Au2BrI (P-421m)

The starting structure is a calculated one from the Open Quantum Materials Database.

Method
We optimised the atoms and lattice with plane-wave r2SCAN+D3(BJ) in our DFT code, keeping the symmetry. We then ran G0W0@HSE06 (VASP) and the hybrid DD-r2SCANH+SOC (our DFT code) on the result. For comparison we relaxed it with rVV10 (our DFT code).

Computing times, on virtual CPUs of a shared AMD EPYC server
Method | k-points | One run
r2SCAN+D3(BJ) (our DFT code) | 5×5×2 | 40 s on 1 CPU
r2SCAN+D3(BJ) (GPAW) | 5×5×2 | not given
rVV10 (our DFT code) | 5×5×2 | 28 s on 1 CPU
r2SCAN-L (VASP) | 5×5×2 | not given
r2SCAN (GPAW) | 5×5×2 | not given
DD-r2SCANH+SOC (our DFT code) | 3×3×1 | 3.5 min on 2 CPUs
HSE06+D3(BJ) (our DFT code) | 4×4×2 | 66 s on 2 CPUs
G0W0@HSE06 (VASP) | 2×2×1 | not given
evGW0@r2SCAN (VASP) | 4×4×1 | not given
One run is the wall time to compute the 8-atom cell from scratch, at fixed geometry with those k-points, plus any analysis of its bands, orbitals and charges, which differs between methods. One run of DD-r2SCANH+SOC (our DFT code) leaves out the run for its permittivity. Semilocal runs correct the energies, forces and stresses of HSE06+D3(BJ) (our DFT code) for a coarse k-mesh, and a single run's time leaves them out.

The G0W0@HSE06 k-mesh misses a band edge, which was reached by a step of 0.29 eV along the r2SCAN+D3(BJ) bands. The formation energy's elemental references include the Br2 molecule and the I2 molecule. DD-r2SCANH is a dielectric-dependent global hybrid on r2SCAN, whose share of exact exchange is 1/ε∞. By the cell's electronic permittivity in r2SCAN, 1/ε∞ is 16.6%.

Structure
The crystal is tetragonal (P-421m). Its primitive cell in POSCAR format:
Au2BrI
1.0
3.0011 0 3.0011
3.0011 0 -3.0011
0 13.2552 0
Br I Au
2 2 4
Direct
0 0.5 0.0847
0.5 0 0.9153
0 0.5 0.6042
0.5 0 0.3958
0.25 0.75 0.2344
0.75 0.75 0.7656
0.75 0.25 0.2344
0.25 0.25 0.7656

Properties
Band gap (eV): r2SCAN+D3(BJ) gives 1.85, G0W0@HSE06 gives 2.53, rVV10 gives 1.28, DD-r2SCANH+SOC gives 2.68
Formation energy (eV/atom): r2SCAN+D3(BJ) gives −0.236, rVV10 gives −0.275
Volume per atom (Å³): r2SCAN+D3(BJ) gives 29.85, rVV10 gives 30.45
Bulk modulus (GPa): rVV10 gives 21
Harmonic-mean electron mass (m_e): rVV10 gives 0.529
Harmonic-mean hole mass (m_e): r2SCAN+D3(BJ) gives 0.59, rVV10 gives 0.59
Shear modulus (GPa): rVV10 gives 7

In r2SCAN+D3(BJ) the gap is nearly direct; the valence edge is mainly Au d and I p. The self-consistent evGW0@r2SCAN in the program VASP gives a band gap of 2.55 eV.

Stability
At 0 K, r2SCAN+D3(BJ) finds no imaginary vibration at the zone centre.